Relaxed structures: Ti2PtNiSi2

In Ti2PtNiSi2, one Pt atom in 4 was replaced by Pd or Ag. All runs used one cell of 24 atoms, in which the atoms and the lattice relaxed.

Pd substituting for Pt in Ti2PtNiSi2 (Pmn21), 1 in 4, relaxed in r2SCAN:
24
Lattice="-3.7126 6.2392 0.0019 -3.7126 -6.2392 -0.0019 3.7126 0.0022 7.1976" pbc="T T T"
Pt -5.569 -2.429 0.436
Pd -1.856 -2.427 0.43
Si -1.856 -0.059 0.906
Si -5.569 -0.046 0.904
Ti -3.718 -4.555 1.277
Ti -3.707 1.685 1.279
Ti -3.716 -1.347 2.339
Ti 0.003 -1.347 2.339
Si -1.856 -3.193 2.683
Si -1.856 3.042 2.697
Ni -1.856 -5.596 3.149
Ni -1.856 0.65 3.15
Pt -3.716 2.429 4.032
Pt 0.004 2.429 4.032
Si -3.71 0.054 4.509
Si -0.002 0.054 4.509
Ti -1.856 -1.69 4.875
Ti -1.856 4.551 4.871
Ti 1.856 1.347 5.933
Ti -1.856 1.362 5.931
Si 0.007 -3.037 6.293
Si -0.007 3.202 6.295
Ni -0.001 -0.646 6.751
Ni 0.001 5.594 6.753

Pd substituting for Pt in Ti2PtNiSi2 (Pmn21), 1 in 4, relaxed in PBEsol:
24
Lattice="-3.6974 6.1958 0.0017 -3.6974 -6.1958 -0.0017 3.6974 0.0019 7.1771" pbc="T T T"
Pt -5.546 -2.414 0.429
Pd -1.849 -2.411 0.425
Si -1.849 -0.053 0.907
Si -5.546 -0.038 0.905
Ti -3.704 -4.514 1.275
Ti -3.691 1.682 1.277
Ti -3.702 -1.336 2.329
Ti 0.004 -1.336 2.329
Si -1.849 -3.167 2.669
Si -1.849 3.023 2.686
Ni -1.849 -5.56 3.146
Ni -1.849 0.64 3.148
Pt -3.702 2.414 4.016
Pt 0.004 2.414 4.016
Si -3.696 0.046 4.5
Si -0.002 0.046 4.5
Ti -1.849 -1.689 4.862
Ti -1.849 4.51 4.857
Ti -1.849 1.349 5.911
Ti 1.849 1.338 5.914
Si 0.009 -3.018 6.273
Si -0.009 3.178 6.275
Ni -0.001 -0.638 6.738
Ni 0.001 5.558 6.74

Ag substituting for Pt in Ti2PtNiSi2 (Pmn21), 1 in 4, relaxed in r2SCAN:
24
Lattice="-3.7222 6.251 0.01 -3.7222 -6.251 -0.01 3.7222 0.0117 7.2235" pbc="T T T"
Pt -5.583 -2.425 0.438
Ag -1.861 -2.447 0.43
Si -5.583 -0.035 0.905
Si -1.861 -0.019 0.927
Ti -3.729 -4.557 1.279
Ti -3.716 1.694 1.289
Ti -3.727 -1.336 2.358
Ti 0.005 -1.336 2.358
Si -1.861 -3.208 2.735
Si -1.861 3.058 2.702
Ni -1.861 -5.613 3.157
Ni -1.861 0.664 3.169
Pt -3.715 2.428 4.04
Pt -0.007 2.428 4.04
Si -3.72 0.055 4.532
Si -0.002 0.055 4.532
Ti -1.861 -1.678 4.891
Ti -1.861 4.554 4.868
Ti 1.861 1.336 5.946
Ti -1.861 1.383 5.95
Si -0.029 -3.044 6.278
Si 0.029 3.207 6.288
Ni -0.001 -0.636 6.781
Ni 0.001 5.615 6.791

Ag substituting for Pt in Ti2PtNiSi2 (Pmn21), 1 in 4, relaxed in PBEsol:
24
Lattice="-3.7077 6.2057 0.0093 -3.7077 -6.2057 -0.0093 3.7077 0.0108 7.2014" pbc="T T T"
Pt -5.562 -2.409 0.431
Ag -1.854 -2.431 0.426
Si -5.562 -0.028 0.907
Si -1.854 -0.015 0.924
Ti -3.716 -4.516 1.278
Ti -3.699 1.69 1.287
Ti -3.713 -1.326 2.346
Ti 0.005 -1.326 2.346
Si -1.854 -3.181 2.72
Si -1.854 3.039 2.69
Ni -1.854 -5.573 3.153
Ni -1.854 0.652 3.166
Pt -3.7 2.412 4.024
Pt -0.007 2.412 4.024
Si -3.706 0.046 4.521
Si -0.002 0.046 4.521
Ti -1.854 -1.679 4.877
Ti -1.854 4.512 4.853
Ti 1.854 1.328 5.926
Ti -1.854 1.369 5.929
Si -0.025 -3.024 6.259
Si 0.025 3.182 6.268
Ni -0.002 -0.629 6.766
Ni 0.002 5.577 6.775
